Computed properties of InGaV2O8 (P2)

This crystal was derived from InVO4 (P2/c) by making a 1 + 1 superlattice of In and Ga (001) planes.

Method
VASP relaxed the cell in r2SCAN, with PBE PAW potentials (O, V_sv, Ga_d, In_d), a 520 eV cutoff, Gaussian smearing of 0.02 eV. A copy was also relaxed with the hybrid HSE06 (VASP) and PBEsol (VASP).

Computing times, on virtual CPUs of a shared Intel Xeon server
Method | k-points | One run
r2SCAN (VASP) | 5×5×5 | 3.3 min on 2 CPUs
PBEsol (VASP) | 5×5×5 | 3.1 min on 1 CPU
mBJ (VASP) | 5×5×5 | 26 min on 1 CPU
HSE06 (VASP) | 3×3×3 | 6.9 min on 16 CPUs
r2SCAN0 (VASP) | 3×3×3 | 4 min on 16 CPUs
One run is the wall time to compute the 12-atom cell from scratch, at fixed geometry with those k-points, plus any analysis of its bands, orbitals and charges, which differs between methods. Semilocal runs correct the energies, forces and stresses of HSE06 (VASP) for a coarse k-mesh, and a single run's time leaves them out.

The HSE06 k-mesh is coarse, which can put its gap about 0.1 eV off.

Structure
data_InGaV2O8
_symmetry_space_group_name_H-M 'P2'
_symmetry_Int_Tables_number 3
_cell_length_a 4.591
_cell_length_b 5.575
_cell_length_c 4.862
_cell_angle_alpha 90
_cell_angle_beta 91.24
_cell_angle_gamma 90
loop_
_atom_site_label
_atom_site_fract_x
_atom_site_fract_y
_atom_site_fract_z
O1 0.2442 0.1309 0.3381
O2 0.7547 0.8822 0.132
O3 0.7301 0.3886 0.1917
O4 0.3006 0.5978 0.3068
V1 0.5 0.6774 0
V2 0.5 0.32 0.5
Ga1 0 0.1897 0
In1 0 0.814 0.5

Stability
At 0 K, the machine-learned potential PET-MAD-S 1.6 finds it unstable against strain.

Properties
Property | r2SCAN | HSE06 | PBEsol
Band gap (eV) | 1.92 | 3.04 | 1.59
Formation energy (eV/atom) | −2.279 | −2.100 | −2.116
Volume per atom (Å³) | 10.37 | 10.31 | 10.33
Harmonic-mean electron mass (m_e) | 2.201 | n/a | 1.905
Harmonic-mean hole mass (m_e) | 1.20 | n/a | 1.11

In r2SCAN the gap is direct; the valence edge is mainly O p; the conduction edge is mainly V d. r2SCAN0 typically makes a semiconductor's gap 0.7 eV too wide. The hybrid r2SCAN0 in the program VASP disagrees on the band gap, giving 3.95 eV.